Relaxed structures: Fe3Ni

In Fe3Ni, every Fe atom was replaced by Mn, Cu, Mo or W. Each began in the structure of Fe3Ni, and the atoms and the lattice relaxed within its symmetry.

Mo3Ni (Pm-3m), held on the lattice of Fe3Ni, spin-polarized, relaxed in PBEsol (VASP):
{"group": "Pm-3m", "cell": {"a": 3.481}, "sites": [["Mo", "3c", 0, 0.5, 0.5], ["Ni", "1a", 0, 0, 0]]}
